Relaxed structures: Cu2Sb

The outermost plane of Sb on both faces of a (001) film of Cu2Sb was replaced by As, Sn or Pb. The film has 12 atoms in its cell. They relaxed, at the in-plane lattice that an earlier step gave it.

A (001) film of Cu2Sb, about 12 Å thick, relaxed in vdW-DF-cx (VASP):
12
Lattice="4.0245 0 0 0 4.0245 0 0 0 22.854" pbc="T T F"
Sb 2.012 0 6.53
Cu 0 2.012 6.94
Cu 0 0 8.421
Cu 2.012 2.012 8.421
Cu 2.012 0 9.956
Sb 0 2.012 10.252
Sb 2.012 0 12.602
Cu 0 2.012 12.898
Cu 0 0 14.433
Cu 2.012 2.012 14.433
Cu 2.012 0 15.914
Sb 0 2.012 16.324

A (001) film of Cu2Sb, about 12 Å thick, relaxed in optB88-vdW (SIESTA):
12
Lattice="4.0245 0 0 0 4.0245 0 0 0 22.854" pbc="T T F"
Sb 2.012 0 6.267
Cu 0 2.012 6.787
Cu 0 0 8.292
Cu 2.012 2.012 8.292
Cu 2.012 0 9.877
Sb 0 2.012 10.208
Sb 2.012 0 12.646
Cu 0 2.012 12.977
Cu 0 0 14.562
Cu 2.012 2.012 14.562
Cu 2.012 0 16.067
Sb 0 2.012 16.588

A (001) film of Cu2Sb, about 12 Å thick, with As for the outermost Sb, relaxed in optB88-vdW (SIESTA):
12
Lattice="4.0245 0 0 0 4.0245 0 0 0 23.1252" pbc="T T F"
As 2.012 0 6.739
Cu 0 2.012 6.92
Cu 0 0 8.432
Cu 2.012 2.012 8.432
Cu 2.012 0 10.011
Sb 0 2.012 10.383
Sb 2.012 0 12.742
Cu 0 2.012 13.114
Cu 0 0 14.693
Cu 2.012 2.012 14.693
Cu 2.012 0 16.205
As 0 2.012 16.386

A (001) film of Cu2Sb, about 12 Å thick, with Sn for the outermost Sb, relaxed in PBE (Quantum ESPRESSO):
12
Lattice="4.0245 0 0 0 4.0245 0 0 0 23.1252" pbc="T T F"
Sn 2.012 0 6.494
Cu 0 2.012 6.931
Cu 0 0 8.479
Cu 2.012 2.012 8.479
Cu 2.012 0 10.045
Sb 0 2.012 10.384
Sb 2.012 0 12.741
Cu 0 2.012 13.081
Cu 0 0 14.647
Cu 2.012 2.012 14.647
Cu 2.012 0 16.194
Sn 0 2.012 16.631

A (001) film of Cu2Sb, about 12 Å thick, with Sn for the outermost Sb, relaxed in optB88-vdW (SIESTA):
12
Lattice="4.0245 0 0 0 4.0245 0 0 0 23.1252" pbc="T T F"
Sn 2.012 0 6.374
Cu 0 2.012 6.938
Cu 0 0 8.443
Cu 2.012 2.012 8.443
Cu 2.012 0 9.996
Sb 0 2.012 10.388
Sb 2.012 0 12.737
Cu 0 2.012 13.129
Cu 0 0 14.682
Cu 2.012 2.012 14.682
Cu 2.012 0 16.187
Sn 0 2.012 16.751

A (001) film of Cu2Sb, about 12 Å thick, with Pb for the outermost Sb, relaxed in PBE (Quantum ESPRESSO):
12
Lattice="4.0245 0 0 0 4.0245 0 0 0 23.1252" pbc="T T F"
Pb 2.012 0 6.24
Cu 0 2.012 6.993
Cu 0 0 8.486
Cu 2.012 2.012 8.486
Cu 2.012 0 10.067
Sb 0 2.012 10.354
Sb 2.012 0 12.771
Cu 0 2.012 13.058
Cu 0 0 14.64
Cu 2.012 2.012 14.64
Cu 2.012 0 16.132
Pb 0 2.012 16.885

A (001) film of Cu2Sb, about 12 Å thick, with Pb for the outermost Sb, relaxed in vdW-DF-cx (VASP):
12
Lattice="4.0245 0 0 0 4.0245 0 0 0 23.1252" pbc="T T F"
Pb 2.012 0 6.411
Cu 0 2.012 7.128
Cu 0 0 8.567
Cu 2.012 2.012 8.567
Cu 2.012 0 10.081
Sb 0 2.012 10.394
Sb 2.012 0 12.731
Cu 0 2.012 13.044
Cu 0 0 14.558
Cu 2.012 2.012 14.558
Cu 2.012 0 15.997
Pb 0 2.012 16.714

A (001) film of Cu2Sb, about 12 Å thick, with Pb for the outermost Sb, relaxed in optB88-vdW (SIESTA):
12
Lattice="4.0245 0 0 0 4.0245 0 0 0 23.1252" pbc="T T F"
Pb 2.012 0 6.167
Cu 0 2.012 7.002
Cu 0 0 8.453
Cu 2.012 2.012 8.453
Cu 2.012 0 10.007
Sb 0 2.012 10.374
Sb 2.012 0 12.751
Cu 0 2.012 13.119
Cu 0 0 14.672
Cu 2.012 2.012 14.672
Cu 2.012 0 16.124
Pb 0 2.012 16.958
